Computed properties of NiCuGe2 (Pnnm)

This crystal was built from IrCuGe2 (Pmn21; itself made from PtSi by substitution) by replacing Ir by Ni.

GPAW relaxed the cell in PBEsol, with GPAW's PBE PAW data sets, plane waves to 650 eV, Gaussian smearing of 0.1 eV. A copy was also relaxed with the machine-learned potential PET-OMat-S and RPBE (VASP).

Computing times, on virtual CPUs of a shared server
Method | k-points | One run
PBEsol (GPAW) | 11×8×6 | 2.1 min on 8 CPUs
RPBE (VASP) | 11×8×6 | not given
PET-OMat-S | n/a | under 1 s on 1 CPU
One run is the wall time to compute the 8-atom cell from scratch, at fixed geometry with those k-points, plus any analysis of its bands, orbitals and charges, which differs between methods.

The density of states is a broadened average over interpolated bands, and can be 20% or more from the value at the Fermi level itself. The properties listed below are for a state with no moment on Ni.

The crystal is orthorhombic (Pnnm). Its primitive cell in POSCAR format:
NiCuGe2
1.0
3.6425 0 0
0 4.8954 0
0 0 6.3932
Cu Ge Ni
2 4 2
Direct
0 0.25 0.75
0.5 0.75 0.25
0.5 0.9927 0.9182
0 0.4927 0.0818
0.5 0.5073 0.5818
0 0.0073 0.4182
0.5 0.25 0.25
0 0.75 0.75

At 0 K, PET-OMat-S finds no imaginary vibration in a supercell of 64 atoms.

Property | Method and value
Formation energy (eV/atom) | PBEsol gives −0.152, PET-OMat-S gives −0.090, RPBE gives −0.076
Volume per atom (Å³) | PBEsol gives 14.25, PET-OMat-S gives 14.89, RPBE gives 15.39
Bulk modulus (GPa) | PET-OMat-S gives 119
Density of states at E_F (states/eV per atom) | PBEsol gives 0.38, RPBE gives 0.42

It has no band gap in PBEsol.